Relaxed structures: ScGaIn2O6

Shear strain was applied to ScGaIn2O6 between [11-20] and [0001]. The strain is the decrease of the right angle between them, in hundredths of a radian. Only the atoms relaxed in the strained cells.

ScGaIn2O6 (R3), +1.8% shear strain between [11-20] and [0001], relaxed in PBEsol (VASP):
10
Lattice="2.6246 -4.7193 -1.54 -0.0427 -4.7433 3.0799 -2.71 -4.7673 -1.54" pbc="T T T"
O 0.969 -8.245 -1.656
O -0.857 -5.996 -1.744
O -2.038 -8.284 -0.069
Ga -0.115 -12.128 0
In -0.08 -9.096 0
In -0.05 -5.113 -0.002
Sc -0.014 -2.065 -0.003
O 1.861 -5.967 0.185
O -1.166 -6 1.557
O 0.849 -8.257 1.731

ScGaIn2O6 (R3), +3.6% shear strain between [11-20] and [0001], relaxed in PBEsol (VASP):
10
Lattice="2.5819 -4.6953 -1.54 -0.0854 -4.7433 3.0799 -2.7527 -4.7913 -1.54" pbc="T T T"
O 0.897 -8.229 -1.65
O -0.916 -6.005 -1.743
O -2.116 -8.306 -0.068
Ga -0.23 -12.129 0.001
In -0.16 -9.095 0.001
In -0.1 -5.114 -0.003
Sc -0.027 -2.065 -0.005
O 1.812 -5.946 0.188
O -1.218 -6.011 1.55
O 0.778 -8.251 1.729

ScGaIn2O6 (R3), +5.4% shear strain between [11-20] and [0001], relaxed in PBEsol (VASP):
10
Lattice="2.5392 -4.6713 -1.54 -0.1281 -4.7433 3.0799 -2.7954 -4.8153 -1.54" pbc="T T T"
O -0.976 -6.013 -1.741
O 0.824 -8.212 -1.645
O -2.194 -8.327 -0.066
Ga -0.346 -12.131 0.001
In -0.24 -9.094 0.001
In -0.15 -5.115 -0.005
Sc -0.04 -2.063 -0.007
O 1.762 -5.925 0.191
O -1.269 -6.023 1.544
O 0.708 -8.246 1.727
